W3SnS7Se (P3m1)

This crystal was modelled from W3MoS7Se (P3m1; itself made from WS2 by substitution) by replacing Mo by Sn.

We optimised the atoms and lattice with plane-wave PBE+D3(BJ) in VASP, keeping the symmetry. We then ran the hybrid HSE06@PBE (GPAW), GLLB-SC (GPAW) and LDA (GPAW) on the result.

Computing times, on virtual CPUs of a shared server
Method | k-points | One run
PBE+D3(BJ) (VASP) | 12×12×2 | not given
LDA (GPAW) | 12×12×2 | 4.6 min on 4 CPUs
GLLB-SC (GPAW) | 12×12×2 | 3.7 min on 8 CPUs
HSE06@PBE (GPAW) | 7×7×1 | 3.5 min on 6 CPUs
One run is the wall time to compute the 12-atom cell from scratch, at fixed geometry with those k-points, plus any analysis of its bands, orbitals and charges, which differs between methods.

The HSE06@PBE k-mesh misses a band edge, which was reached by a step of 0.23 eV along the PBE+D3(BJ) bands. Spin-orbit coupling is left out of the properties listed below, though the crystal holds W. The formation energy's elemental references include the S8 molecule.

Band gap (eV): PBE+D3(BJ) gives 0.13, HSE06@PBE gives 0.53, GLLB-SC gives 0.32, LDA gives 0.00
Formation energy (eV/atom): PBE+D3(BJ) gives −0.640
Volume per atom (Å³): PBE+D3(BJ) gives 18.74

The tight-binding model GFN1-xTB disagrees on the volume per atom, giving 17.18 Å³.

data_W3SnS7Se
_symmetry_space_group_name_H-M 'P3m1'
_symmetry_Int_Tables_number 156
_cell_length_a 3.272
_cell_length_b 3.272
_cell_length_c 24.242
_cell_angle_alpha 90
_cell_angle_beta 90
_cell_angle_gamma 120
loop_
_atom_site_label
_atom_site_fract_x
_atom_site_fract_y
_atom_site_fract_z
S1 0 0 0.6948
S2 0.3333 0.6667 0.9385
S3 0 0 0.5576
S4 0.3333 0.6667 0.8119
S5 0 0 0.1857
S6 0.3333 0.6667 0.4414
S7 0 0 0.0591
Se1 0.3333 0.6667 0.3086
Sn1 0.3333 0.6667 0.6261
W1 0 0 0.8752
W2 0 0 0.3787
W3 0.3333 0.6667 0.1224

Sn has 6 S at 2.52 Å.